Relaxed structures: Ga4Al2N3P3

The amount of C in Ga4Al2N3P3 was varied, by putting it in place of one N atom (site 1 of 3) in cells of 36 and 24 atoms. In each cell the atoms and the lattice relaxed.

C substituting for N (site 1 of 3) in Ga4Al2N3P3 (P3m1), 11.1% C, spin-polarized, relaxed in PBEsol (VASP):
{"group": "P31m", "cell": {"a": 5.985, "c": 17.551}, "sites": [["Al", "1a", 0, 0, 0.0051], ["Al", "2b", "1/3", "2/3", 0.0061], ["Al", "3c", 0, 0.3322, 0.4783], ["C", "1a", 0, 0, 0.116], ["Ga", "1a", 0, 0, 0.3388], ["Ga", "1a", 0, 0, 0.6749], ["Ga", "2b", "1/3", "2/3", 0.3423], ["Ga", "2b", "1/3", "2/3", 0.6723], ["Ga", "3c", 0, 0.3293, 0.1429], ["Ga", "3c", 0, 0.3366, 0.8644], ["N", "1a", 0, 0, 0.4524], ["N", "2b", "1/3", "2/3", 0.1137], ["N", "2b", "1/3", "2/3", 0.4548], ["N", "3c", 0, 0.3381, 0.9746], ["P", "1a", 0, 0, 0.8067], ["P", "2b", "1/3", "2/3", 0.8038], ["P", "3c", 0, 0.331, 0.6145], ["P", "3c", 0, 0.3376, 0.282]]}

C substituting for N (site 1 of 3) in Ga4Al2N3P3 (P3m1), 16.7% C, relaxed in PBEsol (VASP):
24
Lattice="3.4582 0 0 -1.7291 2.9949 0 0 0 35.2099" pbc="T T T"
Al 1.729 0.998 0.05
C 1.729 0.998 2.025
Ga 0 0 2.477
P 0 0 5.057
Ga 1.729 0.998 6.147
N 1.729 0.998 8.135
Al 0 0 8.529
P 0 0 10.936
Ga 1.729 0.998 11.946
P 1.729 0.998 14.271
Ga 0 0 15.277
N 0 0 17.247
Al 1.729 0.998 17.714
N 1.729 0.998 19.606
Ga 0 0 20.144
P 0 0 22.51
Ga 1.729 0.998 23.517
N 1.729 0.998 25.486
Al 0 0 25.945
P 0 0 28.318
Ga 1.729 0.998 29.353
P 1.729 0.998 31.647
Ga 0 0 32.74
N 0 0 34.642
